Relaxed structures: TaNbV

Biaxial strain was applied to TaNbV in the (001) plane. Positive strain is tensile. The atoms and the rest of the lattice relaxed, so that the only stress is the imposed one.

TaNbV (Imma), -0.75% biaxial strain in the (001) plane, relaxed in PBE (GPAW):
{"group": "Imma", "cell": {"a": 5.158, "b": 5.266, "c": 7.418}, "sites": [["Nb", "4b", 0, 0, 0.5], ["Ta", "4e", 0, 0.25, 0.8764], ["V", "4c", 0.25, 0.25, 0.25]]}

TaNbV (Imma), -1.5% biaxial strain in the (001) plane, relaxed in PBE (GPAW):
{"group": "Imma", "cell": {"a": 5.119, "b": 5.226, "c": 7.48}, "sites": [["Nb", "4b", 0, 0, 0.5], ["Ta", "4e", 0, 0.25, 0.8759], ["V", "4c", 0.25, 0.25, 0.25]]}

TaNbV (Imma), -2.25% biaxial strain in the (001) plane, relaxed in PBE (GPAW):
{"group": "Imma", "cell": {"a": 5.08, "b": 5.186, "c": 7.543}, "sites": [["Nb", "4b", 0, 0, 0.5], ["Ta", "4e", 0, 0.25, 0.8754], ["V", "4c", 0.25, 0.25, 0.25]]}

TaNbV (Imma), -2.25% biaxial strain in the (001) plane, other dimensions held, relaxed in PBE (GPAW):
{"group": "Imma", "cell": {"a": 5.08, "b": 5.186, "c": 7.357}, "sites": [["Nb", "4b", 0, 0, 0.5], ["Ta", "4e", 0, 0.25, 0.8763], ["V", "4c", 0.25, 0.25, 0.25]]}
